Relaxed structures: Ti2VC3

In Ti2VC3, every V atom was replaced by Zr or Hf. Each began in the structure of Ti2VC3, and the atoms and the lattice relaxed within its symmetry.

Ti2VC3 (I4/mmm), relaxed in LDA (Quantum ESPRESSO):
{"group": "I4/mmm", "cell": {"a": 2.974, "c": 12.583}, "sites": [["C", "2b", 0, 0, 0.5], ["C", "4e", 0, 0, 0.1635], ["Ti", "4e", 0, 0, 0.3342], ["V", "2a", 0, 0, 0]]}

Ti2HfC3 (I4/mmm), relaxed in LDA (Quantum ESPRESSO):
{"group": "I4/mmm", "cell": {"a": 3.108, "c": 13.101}, "sites": [["C", "2b", 0, 0, 0.5], ["C", "4e", 0, 0, 0.1712], ["Hf", "2a", 0, 0, 0], ["Ti", "4e", 0, 0, 0.3303]]}

Ti2HfC3 (I4/mmm), held on the lattice of Ti2VC3, relaxed in PBEsol (VASP):
{"group": "I4/mmm", "cell": {"a": 2.997, "c": 12.676}, "sites": [["C", "2b", 0, 0, 0.5], ["C", "4e", 0, 0, 0.171], ["Hf", "2a", 0, 0, 0], ["Ti", "4e", 0, 0, 0.331]]}

Ti2HfC3 (I4/mmm), held on the lattice of Ti2VC3, relaxed in LDA (Quantum ESPRESSO):
{"group": "I4/mmm", "cell": {"a": 2.974, "c": 12.584}, "sites": [["C", "2b", 0, 0, 0.5], ["C", "4e", 0, 0, 0.1711], ["Hf", "2a", 0, 0, 0], ["Ti", "4e", 0, 0, 0.331]]}
